Relaxed structures: La2MoO6

In La2MoO6, one Mo atom in 4 was replaced by Fe or Pb. All runs used one cell of 36 atoms, in which the atoms and the lattice relaxed.

La2MoO6 (I41/acd), relaxed in PBEsol (VASP):
{"group": "I4_1/acd", "origin": 2, "cell": {"a": 5.736, "c": 31.927}, "sites": [["La", "16d", 0, 0.25, 0.0386], ["Mo", "8a", 0, 0.25, 0.375], ["O", "16e", 0.245, 0, 0.25], ["O", "32g", 0.1691, 0.0794, 0.8395]]}

Fe substituting for Mo in La2MoO6 (I41/acd), 1 in 4, spin-polarized, relaxed in PBEsol (VASP):
{"group": "I-4", "cell": {"a": 5.756, "c": 31.503}, "sites": [["Fe", "2a", 0, 0, 0], ["La", "4e", 0, 0, 0.1627], ["La", "4e", 0, 0, 0.3374], ["La", "4f", 0, 0.5, 0.0846], ["La", "4f", 0, 0.5, 0.5845], ["Mo", "2b", 0, 0, 0.5], ["Mo", "2c", 0, 0.5, 0.25], ["Mo", "2d", 0, 0.5, 0.75], ["O", "8g", 0.1591, 0.8398, 0.0332], ["O", "8g", 0.166, 0.1675, 0.5364], ["O", "8g", 0.1685, 0.67, 0.214], ["O", "8g", 0.1686, 0.3295, 0.7141], ["O", "8g", 0.2444, 0.25, 0.1244], ["O", "8g", 0.2447, 0.7502, 0.623]]}

Pb substituting for Mo in La2MoO6 (I41/acd), 1 in 4, spin-polarized, relaxed in PBEsol (VASP):
36
Lattice="-0.0001 -5.7189 0.0002 -5.7188 -0.0001 0.0006 2.861 -2.8589 -16.1578" pbc="T T T"
Pb 2.852 -8.572 -16.149
Mo -0.009 -5.719 -16.149
O 0.993 -4.723 -15.052
O -1.014 -6.709 -15.047
O 1.751 -7.487 -14.747
O -1.774 -3.943 -14.744
La -2.87 -5.716 -13.395
La -0.01 -2.857 -13.395
O -1.436 -7.174 -12.105
O 1.416 -4.258 -12.106
O 1.419 -7.107 -12.014
O -1.44 -4.325 -12.013
La -0.01 -5.716 -10.832
La -2.87 -2.856 -10.838
O -1.894 -6.687 -9.209
O -3.843 -4.746 -9.208
O -0.989 -3.828 -9.201
O 0.97 -1.885 -9.201
Mo -2.868 -5.716 -8.07
Mo -0.01 -2.855 -8.07
O -3.839 -6.69 -6.93
O -1.899 -4.741 -6.931
O 0.961 -3.835 -6.939
O -0.981 -1.875 -6.939
La -0.009 -5.715 -5.302
La -2.868 -2.856 -5.307
O -4.259 -4.286 -4.126
O -1.477 -1.427 -4.127
O -1.411 -4.282 -4.034
O -4.326 -1.43 -4.034
La -2.868 -5.716 -2.744
La -0.008 -2.856 -2.745
O -4.637 -4.615 -1.391
O -1.093 -1.091 -1.397
O -1.874 -3.86 -1.091
O -3.86 -1.853 -1.089
